CoAgCu (C2/m)

The starting structure is that of Cu (Fm-3m), with 1/3 of the Cu replaced by Ag and 1/3 of the Cu replaced by Co in one ordered arrangement.

Method
The geometry is from r2SCAN (our DFT code, 500 eV cutoff) under symmetry constraints. Single-point runs followed with the hybrid HSE06 (our DFT code). Values from PBEsol (our DFT code) and the machine-learned potential MACE-MPA-0 follow a separate relaxation.

Computing times, on virtual CPUs of a shared AMD EPYC server
Method | k-points | One run
r2SCAN (our DFT code) | 14×14×5 | 89 s on 6 CPUs
r2SCAN (VASP) | 14×14×5 | not given
PBEsol (our DFT code) | 14×14×5 | 75 s on 2 CPUs
r2SCAN+rVV10 (our DFT code) | 14×14×5 | 75 s on 2 CPUs
HSE06 (our DFT code) | 13×13×5 | 1.7 min on 16 CPUs
HSEsol (our DFT code) | 13×13×5 | 1.7 min on 16 CPUs
MACE-MPA-0 | n/a | under 1 s on 1 CPU
PBEsol+DMFT (w2dynamics) | 14×14×14 | not given
One run is the wall time to compute the 6-atom cell from scratch, at fixed geometry with those k-points, plus any analysis of its bands, orbitals and charges, which differs between methods. DMFT's k-points and times are for primitive cells, which can have fewer atoms, and one run covers its bands and all the iterations of its loop.

r2SCAN tends to overstate a metal's moments. HSE06 tends to make a metal's bands too wide and its moments too large, so a GGA is often nearer to measurement. The density of states is a broadened average over interpolated bands, and can be 20% or more from the value at the Fermi level itself. The spins were started parallel, and another order may lie lower.

Structure
The crystal is monoclinic (C2/m). Its primitive cell in extended XYZ format, in Å:
6
Lattice="4.2342 -1.3443 -0.795 4.2342 1.3443 -0.795 -1.6027 0 7.3356" pbc="T T T"
Co 1.36 0 6.366
Co 5.506 0 -0.62
Cu -0.34 0 1.672
Cu 7.205 0 4.074
Ag 4.697 0 3.36
Ag 2.169 0 2.386

Stability
At 0 K, PBEsol finds no imaginary vibration at the zone centre. In r2SCAN it is unstable against its elements.

Properties
Property | r2SCAN | HSE06 | PBEsol | MACE-MPA-0
Formation energy (eV/atom) | 0.230 | n/a | 0.231 | 0.225
Spin moment per atom (μB) | 0.61 | 0.69 | 0.53 | n/a
Volume per atom (Å³) | 13.35 | n/a | 12.90 | 13.79
Bulk modulus (GPa) | n/a | n/a | 157 | 119
Density of states at E_F (states/eV per atom) | 0.52 | 0.26 | 0.80 | n/a
Shear modulus (GPa) | n/a | n/a | 46 | 37
Debye temperature from elasticity (K) | n/a | n/a | 308 | 279

It has no band gap in r2SCAN. It has none in HSE06 or HSEsol either. Dynamical mean-field theory (PBEsol+DMFT in w2dynamics; U = 7.3 eV and J = 0.88 eV on Co d) describes the paramagnet at 600 K. Such results depend on U and J. The paramagnet is a metal whose quasiparticles are damped, so its mass enhancement is rough. It has a mass enhancement of 3.2 and unscreened d moments of up to 1.1 μB.